TiSnSe3Te (P3m1)

This crystal was built from HfSnSe3Te (P3m1; itself made from HfSe2 by substitution) by replacing Hf by Ti.

Structure relaxed by PBE+D3(BJ) in the program VASP.

Computing times, on virtual CPUs of a shared server
Method | k-points | One run
PBE+D3(BJ) (VASP) | 11×11×3 | 2.4 min on 1 CPU
One run is the wall time to compute the 6-atom cell from scratch, at fixed geometry with those k-points, plus any analysis of its bands, orbitals and charges, which differs between methods.

The density of states is a broadened average over interpolated bands, and can be 20% or more from the value at the Fermi level itself.

data_TiSnSe3Te
_symmetry_space_group_name_H-M 'P3m1'
_symmetry_Int_Tables_number 156
_cell_length_a 3.729
_cell_length_b 3.729
_cell_length_c 12.257
_cell_angle_alpha 90
_cell_angle_beta 90
_cell_angle_gamma 120
loop_
_atom_site_label
_atom_site_fract_x
_atom_site_fract_y
_atom_site_fract_z
Se1 0.6667 0.3333 0.3724
Se2 0.6667 0.3333 0.871
Se3 0.3333 0.6667 0.6389
Sn1 0 0 0.506
Te1 0.3333 0.6667 0.1294
Ti1 0 0 0.9823

Property | PBE+D3(BJ)
Formation energy (eV/atom) | −0.620
Volume per atom (Å³) | 24.60
Density of states at E_F (states/eV per atom) | 0.19

It has no band gap in PBE+D3(BJ), and the states at the Fermi level are mainly Ti d.